Relaxed structures: CoPd2NiSi4

In CoPd2NiSi4, every Co atom was replaced by Ru or Ir. Each began in the structure of CoPd2NiSi4, and the atoms and the lattice relaxed within its symmetry.

RuPd2NiSi4 (Pm), relaxed in r2SCAN (VASP):
{"group": "Pm", "cell": {"a": 8.358, "b": 3.15, "c": 8.36, "beta": 96.17}, "sites": [["Ni", "1a", 0.1006, 0, 0.3979], ["Ni", "1a", 0.9027, 0, 0.1047], ["Pd", "1a", 0.3987, 0, 0.5995], ["Pd", "1a", 0.6027, 0, 0.9015], ["Pd", "1b", 0.4024, 0.5, 0.0943], ["Pd", "1b", 0.9055, 0.5, 0.5892], ["Ru", "1b", 0.0895, 0.5, 0.9095], ["Ru", "1b", 0.597, 0.5, 0.3983], ["Si", "1a", 0.3013, 0, 0.8707], ["Si", "1a", 0.3695, 0, 0.3114], ["Si", "1a", 0.8136, 0, 0.3606], ["Si", "1a", 0.8787, 0, 0.8202], ["Si", "1b", 0.1157, 0.5, 0.1973], ["Si", "1b", 0.1869, 0.5, 0.6281], ["Si", "1b", 0.6327, 0.5, 0.6839], ["Si", "1b", 0.7025, 0.5, 0.1329]]}

RuPd2NiSi4 (Pm), relaxed in PBEsol (VASP):
{"group": "Pm", "cell": {"a": 8.337, "b": 3.122, "c": 8.338, "beta": 95.99}, "sites": [["Ni", "1a", 0.1011, 0, 0.4011], ["Ni", "1a", 0.9039, 0, 0.104], ["Pd", "1a", 0.4005, 0, 0.5998], ["Pd", "1a", 0.602, 0, 0.9026], ["Pd", "1b", 0.4021, 0.5, 0.0937], ["Pd", "1b", 0.9051, 0.5, 0.5883], ["Ru", "1b", 0.0893, 0.5, 0.9093], ["Ru", "1b", 0.5965, 0.5, 0.3977], ["Si", "1a", 0.3022, 0, 0.8711], ["Si", "1a", 0.3694, 0, 0.312], ["Si", "1a", 0.8146, 0, 0.3608], ["Si", "1a", 0.8783, 0, 0.8198], ["Si", "1b", 0.1147, 0.5, 0.1973], ["Si", "1b", 0.1865, 0.5, 0.6277], ["Si", "1b", 0.6321, 0.5, 0.6833], ["Si", "1b", 0.7015, 0.5, 0.1315]]}

IrPd2NiSi4 (Pm), relaxed in r2SCAN (VASP):
{"group": "Pm", "cell": {"a": 8.106, "b": 3.407, "c": 8.137, "beta": 95.41}, "sites": [["Ir", "1b", 0.0894, 0.5, 0.9093], ["Ir", "1b", 0.5964, 0.5, 0.3991], ["Ni", "1a", 0.0982, 0, 0.3965], ["Ni", "1a", 0.9051, 0, 0.1045], ["Pd", "1a", 0.3992, 0, 0.5988], ["Pd", "1a", 0.6034, 0, 0.9038], ["Pd", "1b", 0.4038, 0.5, 0.0937], ["Pd", "1b", 0.9059, 0.5, 0.5884], ["Si", "1a", 0.294, 0, 0.8753], ["Si", "1a", 0.373, 0, 0.3047], ["Si", "1a", 0.805, 0, 0.3644], ["Si", "1a", 0.886, 0, 0.8151], ["Si", "1b", 0.1097, 0.5, 0.2041], ["Si", "1b", 0.194, 0.5, 0.6217], ["Si", "1b", 0.6262, 0.5, 0.6925], ["Si", "1b", 0.7106, 0.5, 0.1282]]}

IrPd2NiSi4 (Pm), relaxed in PBEsol (VASP):
{"group": "Pm", "cell": {"a": 8.072, "b": 3.392, "c": 8.097, "beta": 95.3}, "sites": [["Ir", "1b", 0.0886, 0.5, 0.9091], ["Ir", "1b", 0.5952, 0.5, 0.3986], ["Ni", "1a", 0.0987, 0, 0.4001], ["Ni", "1a", 0.9069, 0, 0.1041], ["Pd", "1a", 0.4014, 0, 0.5991], ["Pd", "1a", 0.6029, 0, 0.9058], ["Pd", "1b", 0.4033, 0.5, 0.0923], ["Pd", "1b", 0.9053, 0.5, 0.5871], ["Si", "1a", 0.2945, 0, 0.8759], ["Si", "1a", 0.373, 0, 0.304], ["Si", "1a", 0.8055, 0, 0.3651], ["Si", "1a", 0.8853, 0, 0.8135], ["Si", "1b", 0.1087, 0.5, 0.2054], ["Si", "1b", 0.1945, 0.5, 0.6201], ["Si", "1b", 0.6254, 0.5, 0.6934], ["Si", "1b", 0.7108, 0.5, 0.1263]]}
